Relaxed structures: WIr2Al8

Films of WIr2Al8 with (001) faces were cut to different thicknesses. Each has the bulk's composition, and bare surfaces. Indices refer to the conventional cell of the ordered crystal (Immm). The in-plane lattice was held at the bulk's, and all atoms relaxed.

WIr2Al8 (Immm), relaxed in PBEsol:
{"group": "Immm", "cell": {"a": 4.065, "b": 7.397, "c": 10.99}, "sites": [["Al", "4h", 0, 0.1884, 0.5], ["Al", "4j", 0, 0.5, 0.3526], ["Al", "8l", 0, 0.282, 0.1592], ["Ir", "4i", 0, 0, 0.2987], ["W", "2a", 0, 0, 0]]}

The (001) surface of WIr2Al8 (Immm), 5.5 Å film, relaxed in r2SCAN:
11
Lattice="4.0631 0 0 0 7.403 0 0 0 17.4256" pbc="T T F"
Ir 0 0 6.721
Al 2.032 1.502 6.917
Al 2.032 5.901 6.917
Al 0 3.701 6.999
Al 0 1.447 8.713
W 2.032 3.701 8.713
Al 0 5.956 8.713
Al 0 3.701 10.427
Al 2.032 1.502 10.509
Al 2.032 5.901 10.509
Ir 0 0 10.705

The (001) surface of WIr2Al8 (Immm), 5.5 Å film, relaxed in PBEsol:
11
Lattice="4.0641 0 0 0 7.3966 0 0 0 17.4256" pbc="T T F"
Ir 0 0 6.726
Al 2.032 1.501 6.916
Al 2.032 5.896 6.916
Al 0 3.698 7.009
Al 0 1.446 8.713
W 2.032 3.698 8.713
Al 0 5.95 8.713
Al 0 3.698 10.417
Al 2.032 1.501 10.509
Al 2.032 5.896 10.509
Ir 0 0 10.699

The (001) surface of WIr2Al8 (Immm), 11.0 Å film, relaxed in r2SCAN:
22
Lattice="4.0631 0 0 0 7.403 0 0 0 22.9224" pbc="T T F"
Ir 0 0 6.697
Al 2.032 1.487 6.831
Al 2.032 5.916 6.831
Al 0 3.701 6.955
Al 0 1.416 8.684
W 2.032 3.701 8.661
Al 0 5.987 8.684
Al 2.032 1.624 10.439
Al 0 3.701 10.354
Al 2.032 5.779 10.439
Ir 0 0 10.954
Ir 2.032 3.701 11.968
Al 0 2.078 12.483
Al 0 5.325 12.483
Al 2.032 0 12.568
Al 2.032 2.286 14.238
Al 2.032 5.117 14.238
W 0 0 14.261
Al 2.032 0 15.968
Al 0 2.214 16.092
Al 0 5.189 16.092
Ir 2.032 3.701 16.226

The (001) surface of WIr2Al8 (Immm), 11.0 Å film, relaxed in PBEsol:
22
Lattice="4.0641 0 0 0 7.3966 0 0 0 22.9224" pbc="T T F"
Ir 0 0 6.71
Al 2.032 1.486 6.844
Al 2.032 5.911 6.844
Al 0 3.698 6.992
Al 0 1.41 8.699
W 2.032 3.698 8.668
Al 0 5.987 8.699
Al 0 3.698 10.328
Al 2.032 1.613 10.44
Al 2.032 5.784 10.44
Ir 0 0 10.969
Ir 2.032 3.698 11.953
Al 0 2.086 12.483
Al 0 5.311 12.483
Al 2.032 0 12.595
Al 2.032 2.289 14.223
Al 2.032 5.108 14.223
W 0 0 14.254
Al 2.032 0 15.93
Al 0 2.213 16.079
Al 0 5.184 16.079
Ir 2.032 3.698 16.213

The (001) surface of WIr2Al8 (Immm), 16.5 Å film, relaxed in r2SCAN:
33
Lattice="4.0631 0 0 0 7.403 0 0 0 28.4193" pbc="T T F"
Ir 0 0 6.688
Al 2.032 1.488 6.818
Al 2.032 5.915 6.818
Al 0 3.701 6.972
Al 0 1.418 8.673
W 2.032 3.701 8.662
Al 0 5.985 8.673
Al 0 3.701 10.33
Al 2.032 1.626 10.425
Al 2.032 5.777 10.425
Ir 0 0 10.931
Ir 2.032 3.701 11.986
Al 0 2.081 12.443
Al 0 5.322 12.443
Al 2.032 0 12.548
W 0 0 14.21
Al 2.032 2.304 14.21
Al 2.032 5.099 14.21
Al 2.032 0 15.871
Al 0 2.081 15.976
Al 0 5.322 15.976
Ir 2.032 3.701 16.434
Ir 0 0 17.488
Al 2.032 1.626 17.995
Al 2.032 5.777 17.995
Al 0 3.701 18.089
Al 0 1.418 19.746
Al 0 5.985 19.746
W 2.032 3.701 19.758
Al 0 3.701 21.447
Al 2.032 1.488 21.601
Al 2.032 5.915 21.601
Ir 0 0 21.732

The (001) surface of WIr2Al8 (Immm), 16.5 Å film, relaxed in PBEsol:
33
Lattice="4.0641 0 0 0 7.3966 0 0 0 28.4193" pbc="T T F"
Ir 0 0 6.707
Al 2.032 1.485 6.835
Al 2.032 5.912 6.835
Al 0 3.698 7.004
Al 0 1.412 8.693
W 2.032 3.698 8.673
Al 0 5.984 8.693
Al 0 3.698 10.318
Al 2.032 1.616 10.428
Al 2.032 5.78 10.428
Ir 0 0 10.948
Ir 2.032 3.698 11.981
Al 0 2.087 12.451
Al 0 5.309 12.451
Al 2.032 0 12.564
W 0 0 14.21
Al 2.032 2.306 14.21
Al 2.032 5.091 14.21
Al 2.032 0 15.855
Al 0 2.087 15.968
Al 0 5.309 15.968
Ir 2.032 3.698 16.438
Ir 0 0 17.471
Al 2.032 1.616 17.991
Al 2.032 5.78 17.991
Al 0 3.698 18.101
Al 0 1.412 19.726
W 2.032 3.698 19.746
Al 0 5.984 19.726
Al 0 3.698 21.415
Al 2.032 1.485 21.585
Al 2.032 5.912 21.585
Ir 0 0 21.713
